Crystal record: AgTaW2Mo4 (P4/mmm)

AgTaW2Mo4 was modelled from TiTaW2Mo4 (P4/mmm; itself made from TiWMo2 by substitution) by replacing Ti by Ag.

r2SCAN: meta-GGA DFT (our DFT code), gave the structure
PBEsol: plane-wave DFT (our DFT code), relaxed for itself

Computing times, on virtual CPUs of a shared Intel Xeon server
Method | k-points | One run
r2SCAN (our DFT code) | 9×9×6 | 1.7 min on 1 CPU
PBEsol (our DFT code) | 9×9×6 | 78 s on 1 CPU
rSCAN (VASP) | 9×9×6 | not given
HSE06 (our DFT code) | 7×7×5 | 92 s on 6 CPUs
HISS (our DFT code) | 7×7×5 | 1.7 min on 6 CPUs
One run is the wall time to compute the 8-atom cell from scratch, at fixed geometry with those k-points, plus any analysis of its bands, orbitals and charges, which differs between methods.

The resistivity is only the part that phonons cause in a perfect, ordered crystal, by the Boltzmann equation with harmonic phonons and no thermal expansion. In tests, half of 74 compounds measured 1.1 to 2 times r2SCAN's value, or 1.2 to 2.1 times PBEsol's, in part from their defects. A quarter measured more, carbides often several times as much, and a few about a third less than was computed. Spin-orbit coupling is left out, and can matter with Ta or W: in tests with Ta, W, Re, Ir and Pt, leaving it out put the resistivity 4 to 36% low. The mean over directions is the inverse of the mean conductivity, and is near a polycrystal's value.

The crystal is tetragonal, P4/mmm (No. 123), with a = 4.502 Å, c = 6.373 Å. Its sites are Ag 1c (1/2, 1/2, 0); Mo 4i (0, 1/2, 0.257); Ta 1b (0, 0, 1/2); W 1a (0, 0, 0), 1d (1/2, 1/2, 1/2).

At 0 K, r2SCAN finds no imaginary vibration in a supercell of 144 atoms. In r2SCAN it is unstable against its elements.

Formation energy (eV/atom): r2SCAN gives 0.235, PBEsol gives 0.209
Volume per atom (Å³): r2SCAN gives 16.15, PBEsol gives 15.85
Resistivity from phonons at 300 K (mean over directions), in μΩ cm: r2SCAN gives 24.82, PBEsol gives 24.78
Bulk modulus (GPa): PBEsol gives 258

It has no band gap in r2SCAN, and the states at the Fermi level are mainly Mo d. It has none in HSE06 or HISS either.